Relaxed structures: NaAgTl2F6

In NaAgTl2F6, one Tl atom in 6 (6-fold site) was replaced by Si, Cd or In. All runs used one cell of 30 atoms, in which the atoms and the lattice relaxed.

NaAgTl2F6 (R3), relaxed in HSE06:
{"group": "R3", "cell": {"a": 6.226, "c": 15.867}, "sites": [["Ag", "3a", 0, 0, 0.5086], ["F", "9b", 0.0335, 0.681, 0.9361], ["F", "9b", 0.034, 0.2785, 0.1152], ["Na", "3a", 0, 0, 0.9998], ["Tl", "3a", 0, 0, 0.2075], ["Tl", "3a", 0, 0, 0.7206]]}

NaAgTl2F6 (R3), relaxed in PBEsol:
{"group": "R3", "cell": {"a": 6.14, "c": 15.657}, "sites": [["Ag", "3a", 0, 0, 0.4839], ["F", "9b", 0.0092, 0.691, 0.73], ["F", "9b", 0.0833, 0.3803, 0.5534], ["Na", "3a", 0, 0, 0.0005], ["Tl", "3a", 0, 0, 0.2816], ["Tl", "3a", 0, 0, 0.7934]]}

NaAgTl2F6 (R3), relaxed in r2SCAN:
{"group": "R3", "cell": {"a": 6.165, "c": 15.454}, "sites": [["Ag", "3a", 0, 0, 0.5149], ["F", "9b", 0.0262, 0.6811, 0.936], ["F", "9b", 0.0429, 0.2843, 0.1121], ["Na", "3a", 0, 0, 0.9997], ["Tl", "3a", 0, 0, 0.2078], ["Tl", "3a", 0, 0, 0.7236]]}

NaAgTl2F6 (R3), relaxed in r2SCAN+rVV10:
{"group": "R3", "cell": {"a": 6.149, "c": 15.082}, "sites": [["Ag", "3a", 0, 0, 0.4847], ["F", "9b", 0.0093, 0.6526, 0.396], ["F", "9b", 0.0936, 0.3818, 0.5551], ["Na", "3a", 0, 0, 0.0005], ["Tl", "3a", 0, 0, 0.2726], ["Tl", "3a", 0, 0, 0.79]]}

Si substituting for Tl (6-fold site) in NaAgTl2F6 (R3), 1 in 6, spin-polarized, relaxed in HSE06:
30
Lattice="6.138 -0.0101 0.0047 3.0777 5.3104 -0.0438 -0.012 0.1386 15.9579" pbc="T T T"
F 4.222 0.956 1.323
F 1.798 1.197 1.319
F 3.219 3.176 1.303
Ag 6.151 3.55 2.106
Si 3.079 1.784 2.222
F 2.936 0.429 3.287
F 4.331 2.352 3.272
F 1.968 2.599 3.268
Tl 3.083 5.346 4.276
Na 3.076 1.812 5.408
F 7.03 1.933 6.021
F 4.277 3.645 6.004
F 7.137 5.174 5.993
Tl 6.147 3.594 7.118
Ag 3.08 5.378 7.974
F 7.763 3.704 8.545
F 5.252 4.958 8.532
F 5.422 2.156 8.557
Tl 3.073 1.851 9.904
Na 6.144 3.624 10.647
F 4.012 0.134 11.626
F 1.102 1.918 11.608
F 4.102 3.546 11.596
Tl 3.077 5.417 12.507
Ag 3.071 1.881 13.324
F 5.368 1.696 14.31
F 8.226 3.966 14.292
F 4.831 5.306 14.278
Tl 6.141 3.665 15.339
Na 3.074 5.446 15.792

Si substituting for Tl (6-fold site) in NaAgTl2F6 (R3), 1 in 6, spin-polarized, relaxed in PBEsol:
30
Lattice="6.0361 -0.0099 0.0046 3.0267 5.2223 -0.0431 -0.0118 0.1371 15.7776" pbc="T T T"
F 4.183 0.927 1.312
F 1.741 1.157 1.308
F 3.161 3.157 1.291
Ag 6.049 3.491 2.073
Si 3.028 1.755 2.208
F 2.891 0.392 3.288
F 4.283 2.333 3.273
F 1.906 2.568 3.269
Tl 3.032 5.257 4.134
Na 3.025 1.782 5.376
F 6.875 1.829 5.936
F 4.163 3.655 5.918
F 7.1 5.09 5.907
Tl 6.045 3.535 7.055
Ag 3.029 5.287 7.638
F 5.318 2.08 8.504
F 7.677 3.652 8.493
F 5.136 4.909 8.48
Tl 3.022 1.821 9.792
Na 6.042 3.564 10.483
F 3.896 0.16 11.503
F 1.132 1.915 11.486
F 4.034 3.431 11.475
Tl 3.026 5.328 12.376
Ag 3.02 1.85 13.14
F 8.102 3.866 14.149
F 4.775 5.247 14.134
F 5.243 1.676 14.166
Tl 6.039 3.605 15.19
Na 3.023 5.357 15.67

Si substituting for Tl (6-fold site) in NaAgTl2F6 (R3), 1 in 6, spin-polarized, relaxed in r2SCAN:
30
Lattice="6.0791 -0.01 0.0046 3.0482 5.2595 -0.0434 -0.0114 0.1322 15.2129" pbc="T T T"
F 4.202 0.944 1.199
F 1.769 1.168 1.196
F 3.179 3.163 1.179
Ag 6.092 3.516 2.022
Si 3.049 1.766 2.09
F 1.938 2.577 3.148
F 2.91 0.413 3.168
F 4.298 2.337 3.152
Tl 3.054 5.292 3.979
Na 3.047 1.793 5.196
F 7.062 5.111 5.743
F 6.956 1.924 5.77
F 4.249 3.609 5.754
Tl 6.088 3.558 6.965
Ag 3.051 5.321 7.266
F 5.66 2.026 8.429
F 7.639 3.974 8.414
F 4.963 4.713 8.405
Tl 3.044 1.829 9.267
Na 6.086 3.587 10.253
F 3.834 0.24 11.093
F 1.258 1.961 11.076
F 4.036 3.331 11.067
Tl 3.048 5.359 11.686
Ag 3.041 1.859 12.806
F 5.377 1.661 13.533
F 8.129 3.981 13.515
F 4.744 5.204 13.502
Tl 6.083 3.624 14.556
Na 3.045 5.388 15.012

Si substituting for Tl (6-fold site) in NaAgTl2F6 (R3), 1 in 6, spin-polarized, relaxed in r2SCAN+rVV10:
30
Lattice="6.0584 -0.0099 0.0046 3.0378 5.2416 -0.0433 -0.0109 0.1267 14.5886" pbc="T T T"
F 4.183 0.927 1.081
F 1.754 1.173 1.077
F 3.182 3.154 1.061
Si 3.039 1.759 1.972
Ag 6.071 3.503 2.002
F 4.29 2.307 3.038
F 1.946 2.583 3.033
F 2.879 0.415 3.053
Tl 3.044 5.273 3.747
Na 3.037 1.786 5.068
F 6.905 1.919 5.536
F 4.252 3.617 5.519
F 7.049 5.066 5.508
Tl 6.068 3.545 6.758
Ag 3.041 5.301 6.977
F 5.713 1.993 8.221
F 7.598 4.033 8.204
F 4.889 4.646 8.197
Tl 3.034 1.818 8.787
Na 6.065 3.573 9.992
F 3.782 0.306 10.629
F 1.334 1.95 10.613
F 3.982 3.247 10.603
Tl 3.038 5.336 11.021
Ag 3.031 1.85 12.395
F 4.71 5.13 12.848
F 5.412 1.66 12.878
F 8.067 4.004 12.86
Tl 6.062 3.607 13.934
Na 3.036 5.365 14.347

Cd substituting for Tl (6-fold site) in NaAgTl2F6 (R3), 1 in 6, spin-polarized, relaxed in HSE06:
30
Lattice="6.2362 -0.0692 0.0695 3.0745 5.1831 -0.0173 0.1544 0.1201 16.0589" pbc="T T T"
Na 9.255 5.094 0.134
F 4.097 3.366 0.916
F 7.216 5.004 1.224
F 7.207 1.843 1.314
Cd 3.164 1.75 2.009
Ag 6.331 3.45 2.419
F 2.626 0.002 3.443
F 5.025 2.098 3.381
F 2.217 2.911 3.624
Tl 0.081 0.032 4.368
Na 3.172 1.752 5.346
F 7.202 5.106 6.338
F 4.389 3.428 6.369
F 7.33 1.832 6.472
Tl 6.286 3.475 7.38
Ag 3.19 5.224 7.824
F 5.345 4.833 8.832
F 5.565 2.035 8.875
F 7.898 3.627 8.879
Tl 3.169 1.851 9.912
Na 6.28 3.516 10.686
F 7.103 1.727 11.845
F 4.277 3.793 11.783
F 7.493 5.129 11.792
Tl 6.287 0.048 12.891
Ag 3.193 1.754 13.097
F 2.592 3.744 14.212
F 1.608 0.456 14.341
F 5.167 1.221 14.371
Tl 6.198 3.556 15.005

Cd substituting for Tl (6-fold site) in NaAgTl2F6 (R3), 1 in 6, spin-polarized, relaxed in PBEsol:
30
Lattice="6.1519 -0.0815 0.0633 3.0222 5.1195 -0.0229 0.1393 0.1078 15.7834" pbc="T T T"
Na 9.119 5.036 0.157
F 4.073 3.327 0.891
F 7.082 1.792 1.247
F 7.062 4.949 1.161
Cd 3.083 1.728 1.943
Ag 6.194 3.395 2.381
F 2.525 0.023 3.411
F 4.917 2 3.366
F 2.151 2.925 3.541
Tl 0.062 0.034 4.34
Na 3.147 1.709 5.196
F 4.298 3.411 6.202
F 7.151 5.048 6.201
F 7.248 1.757 6.321
Tl 6.198 3.411 7.239
Ag 3.136 5.144 7.586
F 5.465 1.947 8.724
F 7.827 3.562 8.742
F 5.237 4.778 8.692
Tl 3.115 1.812 9.786
Na 6.186 3.45 10.491
F 7.044 1.703 11.633
F 4.219 3.697 11.582
F 7.356 5.069 11.566
Tl 6.204 0.026 12.697
Ag 3.149 1.725 12.792
F 2.555 3.644 14.017
F 1.623 0.476 14.144
F 5.045 1.189 14.171
Tl 6.099 3.503 14.757

Cd substituting for Tl (6-fold site) in NaAgTl2F6 (R3), 1 in 6, spin-polarized, relaxed in r2SCAN:
30
Lattice="6.166 -0.0931 0.0641 3.0195 5.1153 -0.0354 0.1428 0.0661 15.6085" pbc="T T T"
Na 9.119 5.016 0.152
F 4.083 3.351 0.894
F 7.08 4.912 1.129
F 7.058 1.748 1.237
Cd 3.072 1.705 1.872
Ag 6.197 3.37 2.36
F 4.858 2.027 3.341
F 2.595 0.019 3.403
F 2.103 2.865 3.487
Tl 0.062 0.018 4.2
Na 3.167 1.672 5.099
F 4.313 3.356 6.111
F 7.159 5.032 6.124
F 1.146 1.817 6.187
Tl 6.218 3.368 7.117
Ag 3.149 5.104 7.504
F 5.499 1.917 8.619
F 7.81 3.538 8.646
F 5.248 4.707 8.59
Tl 3.122 1.784 9.62
Na 6.195 3.412 10.355
F 7.382 4.99 11.439
F 7.017 1.698 11.54
F 4.277 3.699 11.494
Tl 6.218 -0.007 12.583
Ag 3.155 1.693 12.646
F 2.619 3.619 13.91
F 1.599 0.518 14.031
F 5.013 1.098 14.064
Tl 6.098 3.471 14.489

Cd substituting for Tl (6-fold site) in NaAgTl2F6 (R3), 1 in 6, spin-polarized, relaxed in r2SCAN+rVV10:
30
Lattice="6.1419 -0.1065 0.0582 2.9963 5.0803 -0.0466 0.1301 0.0364 15.2866" pbc="T T T"
Na 9.065 4.964 0.162
F 4.072 3.334 0.869
F 7.03 4.856 1.073
F 7.004 1.712 1.188
Cd 3.038 1.677 1.791
Ag 6.151 3.326 2.316
F 4.8 1.995 3.286
F 2.586 0.009 3.359
F 2.06 2.823 3.413
Tl 0.055 0.01 4.065
Na 3.152 1.637 4.987
F 4.273 3.34 5.941
F 1.143 1.761 6.041
F 7.153 4.987 5.969
Tl 6.187 3.315 6.91
Ag 3.13 5.047 7.377
F 5.442 1.883 8.419
F 5.238 4.662 8.394
F 7.763 3.46 8.455
Tl 3.1 1.755 9.421
Na 6.158 3.36 10.119
F 7.349 4.921 11.169
F 6.97 1.68 11.31
F 4.283 3.667 11.268
Tl 6.189 -0.037 12.339
Ag 3.137 1.65 12.373
F 2.601 3.557 13.65
F 1.584 0.525 13.791
F 4.954 1.039 13.814
Tl 6.054 3.42 14.132

In substituting for Tl (6-fold site) in NaAgTl2F6 (R3), 1 in 6, relaxed in HSE06:
30
Lattice="6.1982 -0.0102 0.0047 3.1079 5.3625 -0.0443 -0.0119 0.1376 15.8441" pbc="T T T"
Na 3.117 5.361 -0.028
F 4.138 0.302 1.023
F 1.307 1.645 1.009
F 3.885 3.426 0.996
In 3.109 1.8 2.014
Ag 6.211 3.587 2.386
F 2.506 0.326 3.398
F 4.696 2.033 3.385
F 2.122 3.076 3.374
Tl 3.113 5.398 4.287
Na 3.107 1.828 5.254
F 7.21 1.999 6.232
F 4.303 3.564 6.216
F 7.111 5.298 6.203
Tl 6.207 3.629 7.218
Ag 3.111 5.428 7.699
F 5.552 2.146 8.697
F 7.829 3.823 8.684
F 5.238 4.957 8.672
Tl 3.103 1.866 9.69
Na 6.205 3.658 10.525
F 4.112 3.837 11.531
F 7.397 5.393 11.52
F 7.103 1.77 11.551
Tl 3.107 5.47 12.502
Ag 3.101 1.896 13.097
F 1.635 0.244 14.01
F 5.27 1.464 14.002
F 2.396 4.003 13.978
Tl 6.201 3.697 15.049

In substituting for Tl (6-fold site) in NaAgTl2F6 (R3), 1 in 6, relaxed in PBEsol:
30
Lattice="6.1122 -0.01 0.0047 3.0648 5.2882 -0.0436 -0.0117 0.1359 15.6438" pbc="T T T"
Na 3.073 5.286 -0.026
F 4.086 0.27 1.012
F 1.261 1.631 0.998
F 3.853 3.397 0.984
In 3.066 1.775 2.01
Ag 6.125 3.536 2.224
F 2.48 0.279 3.385
F 4.663 2.034 3.371
F 2.052 3.047 3.36
Tl 3.07 5.323 4.245
Na 3.064 1.803 5.197
F 7.099 1.917 6.144
F 4.202 3.551 6.127
F 7.065 5.243 6.115
Tl 6.121 3.579 7.134
Ag 3.068 5.352 7.498
F 5.465 2.08 8.617
F 7.757 3.78 8.604
F 5.138 4.915 8.592
Tl 3.06 1.841 9.591
Na 6.119 3.607 10.395
F 7.054 1.767 11.399
F 4.049 3.73 11.38
F 7.251 5.351 11.368
Tl 3.064 5.394 12.354
Ag 3.058 1.869 12.821
F 2.341 3.911 13.827
F 1.654 0.241 13.859
F 5.176 1.481 13.851
Tl 6.115 3.646 14.904

In substituting for Tl (6-fold site) in NaAgTl2F6 (R3), 1 in 6, relaxed in r2SCAN:
30
Lattice="6.1349 -0.0101 0.0047 3.0762 5.3078 -0.0438 -0.0116 0.1343 15.4544" pbc="T T T"
F 4.136 0.297 1.01
F 1.271 1.594 0.996
F 3.827 3.427 0.982
In 3.077 1.781 1.987
Ag 6.148 3.549 2.211
F 2.038 3.016 3.346
F 2.537 0.283 3.37
F 4.654 2.081 3.356
Tl 3.082 5.342 4.112
Na 3.075 1.809 5.136
F 7.154 1.938 6.083
F 4.216 3.531 6.067
F 7.065 5.279 6.054
Tl 6.144 3.591 7.043
Ag 3.079 5.371 7.411
F 5.55 2.09 8.542
F 7.751 3.848 8.529
F 5.128 4.875 8.518
Tl 3.072 1.845 9.376
Na 6.142 3.619 10.274
F 4.076 3.734 11.241
F 7.265 5.362 11.23
F 7.081 1.787 11.26
Tl 3.076 5.412 12.159
Ag 3.069 1.875 12.716
F 1.631 0.242 13.686
F 5.209 1.459 13.678
F 2.366 3.948 13.655
Tl 6.138 3.658 14.672
Na 3.073 5.44 15.403

In substituting for Tl (6-fold site) in NaAgTl2F6 (R3), 1 in 6, relaxed in r2SCAN+rVV10:
30
Lattice="6.0974 -0.01 0.0047 3.0574 5.2753 -0.0435 -0.0113 0.1309 15.0666" pbc="T T T"
F 4.168 0.341 0.946
F 1.275 1.512 0.934
F 3.736 3.431 0.919
In 3.059 1.77 1.929
Ag 6.11 3.527 2.158
F 2.547 0.267 3.316
F 4.625 2.097 3.301
F 2.001 2.982 3.292
Tl 3.063 5.308 3.985
Na 3.056 1.797 5.041
F 4.2 3.48 5.947
F 6.992 5.252 5.934
F 7.131 1.948 5.963
Tl 6.107 3.569 6.959
Ag 3.061 5.336 7.174
F 7.683 3.954 8.438
F 4.994 4.762 8.429
F 5.639 2.029 8.453
Tl 3.053 1.831 8.966
Na 6.104 3.597 10.145
F 4.103 0.188 10.941
F 1.088 1.768 10.925
F 3.964 3.589 10.912
Tl 3.057 5.375 11.689
Ag 3.051 1.863 12.59
F 5.295 1.521 13.237
F 8.326 3.976 13.218
F 4.684 5.373 13.203
Tl 6.101 3.633 14.357
Na 3.055 5.403 14.917
